Relaxed structures: Zr2O3S

Biaxial strain was applied to Zr2O3S in the (001) plane. Positive strain is tensile. Indices refer to the conventional cell of the ordered crystal (Pmm2). The atoms and the rest of the lattice relaxed, so that the only stress is the imposed one.

Zr2O3S (Pmm2), -2% biaxial strain in the (001) plane, relaxed in PBE (VASP):
{"group": "Pmm2", "cell": {"a": 3.877, "b": 7.101, "c": 7.289}, "sites": [["O", "1d", 0.5, 0.5, 0.1992], ["O", "1d", 0.5, 0.5, 0.5803], ["O", "2g", 0, 0.2819, 0.9258], ["O", "2g", 0, 0.288, 0.3457], ["S", "1c", 0.5, 0, 0.1548], ["S", "1c", 0.5, 0, 0.6608], ["Zr", "1a", 0, 0, 0.9237], ["Zr", "1b", 0, 0.5, 0.0899], ["Zr", "2h", 0.5, 0.2766, 0.4241]]}

Zr2O3S (Pmm2), -1% biaxial strain in the (001) plane, relaxed in PBE (VASP):
{"group": "Pmm2", "cell": {"a": 3.917, "b": 7.173, "c": 7.191}, "sites": [["O", "1d", 0.5, 0.5, 0.1963], ["O", "1d", 0.5, 0.5, 0.5818], ["O", "2g", 0, 0.28, 0.926], ["O", "2g", 0, 0.291, 0.3472], ["S", "1c", 0.5, 0, 0.1561], ["S", "1c", 0.5, 0, 0.6598], ["Zr", "1a", 0, 0, 0.9241], ["Zr", "1b", 0, 0.5, 0.0884], ["Zr", "2h", 0.5, 0.2785, 0.4235]]}

Zr2O3S (Pmm2), +1% biaxial strain in the (001) plane, relaxed in PBE (VASP):
{"group": "Pmm2", "cell": {"a": 3.996, "b": 7.318, "c": 7.002}, "sites": [["O", "1d", 0.5, 0.5, 0.1909], ["O", "1d", 0.5, 0.5, 0.5847], ["O", "2g", 0, 0.2764, 0.9269], ["O", "2g", 0, 0.2966, 0.3501], ["S", "1c", 0.5, 0, 0.1582], ["S", "1c", 0.5, 0, 0.6574], ["Zr", "1a", 0, 0, 0.9246], ["Zr", "1b", 0, 0.5, 0.0855], ["Zr", "2h", 0.5, 0.2822, 0.4223]]}

Zr2O3S (Pmm2), +2% biaxial strain in the (001) plane, relaxed in PBE (VASP):
{"group": "Pmm2", "cell": {"a": 4.036, "b": 7.39, "c": 6.908}, "sites": [["O", "1d", 0.5, 0.5, 0.1883], ["O", "1d", 0.5, 0.5, 0.5865], ["O", "2g", 0, 0.2748, 0.9271], ["O", "2g", 0, 0.2993, 0.3515], ["S", "1c", 0.5, 0, 0.1591], ["S", "1c", 0.5, 0, 0.6561], ["Zr", "1a", 0, 0, 0.9249], ["Zr", "1b", 0, 0.5, 0.0839], ["Zr", "2h", 0.5, 0.2841, 0.4219]]}

Zr2O3S (Pmm2), +2% biaxial strain in the (001) plane, other dimensions held, relaxed in PBE (VASP):
{"group": "Pmm2", "cell": {"a": 4.036, "b": 7.39, "c": 7.094}, "sites": [["O", "1d", 0.5, 0.5, 0.1907], ["O", "1d", 0.5, 0.5, 0.5771], ["O", "2g", 0, 0.2747, 0.9357], ["O", "2g", 0, 0.2984, 0.3502], ["S", "1c", 0.5, 0, 0.156], ["S", "1c", 0.5, 0, 0.6547], ["Zr", "1a", 0, 0, 0.9241], ["Zr", "1b", 0, 0.5, 0.089], ["Zr", "2h", 0.5, 0.2829, 0.4183]]}
